Monoclinic HfNbMo2N4 from first principles

HfNbMo2N4 was built from HfZrMo2N4 (P2/m; itself made from MoN by substitution) by replacing Zr by Nb.

How was it computed?
Structure relaxed by PBEsol in our DFT code. Relaxed separately: the machine-learned potential PET-MAD-S 1.6.

Computing times, on virtual CPUs of a shared AMD EPYC server
Method | k-points | One run
PBEsol (our DFT code) | 8×14×7 | 55 s on 1 CPU
r2SCAN (our DFT code) | 8×14×7 | 96 s on 1 CPU
rMS-RPBEl (VASP) | 8×14×7 | not given
HSE06 (our DFT code) | 7×11×6 | 70 s on 6 CPUs
PET-MAD-S 1.6 | n/a | under 1 s on 1 CPU
One run is the wall time to compute the 8-atom cell from scratch, at fixed geometry with those k-points, plus any analysis of its bands, orbitals and charges, which differs between methods.

The resistivity is only the part that phonons cause in a perfect, ordered crystal, by the Boltzmann equation with harmonic phonons and no thermal expansion. In tests, half of 74 compounds measured 1.1 to 2 times r2SCAN's value, or 1.2 to 2.1 times PBEsol's, in part from their defects. A quarter measured more, carbides often several times as much, and a few about a third less than was computed. Spin-orbit coupling is left out, and can matter with Hf: in tests with Ta, W, Re, Ir and Pt, leaving it out put the resistivity 4 to 36% low. The mean over directions is the inverse of the mean conductivity, and is near a polycrystal's value.

What does the calculation predict?
Method | Formation energy (eV/atom) | Volume per atom (Å³) | Resistivity from phonons at 300 K (mean over directions), in μΩ cm | Bulk modulus (GPa)
PBEsol | −0.980 | 10.43 | 28.7 | 334
PET-MAD-S 1.6 | −0.964 | 10.68 | n/a | 278

It has no band gap in PBEsol, and the states at the Fermi level are mainly Mo d and Nb d. It has none in HSE06 either. Local-orbital PBEsol in the program SIESTA disagrees on the formation energy, giving −1.230 eV/atom.

What is known of its stability?
At 0 K, PBEsol finds no imaginary vibration in a supercell of 128 atoms, though r2SCAN in our DFT code finds an imaginary vibration in a supercell of 128 atoms, which may only come from too few k-points.

Where are the atoms?
data_HfNbMo2N4
_symmetry_space_group_name_H-M 'P2/m'
_symmetry_Int_Tables_number 10
_cell_length_a 4.979
_cell_length_b 2.92
_cell_length_c 5.742
_cell_angle_alpha 90
_cell_angle_beta 90.03
_cell_angle_gamma 90
loop_
_atom_site_label
_atom_site_fract_x
_atom_site_fract_y
_atom_site_fract_z
N1 0.1592 0.5 0.2516
N2 0.6711 0 0.2525
Nb1 0.5 0.5 0.5
Mo1 0 0 0
Mo2 0 0 0.5
Hf1 0.5 0.5 0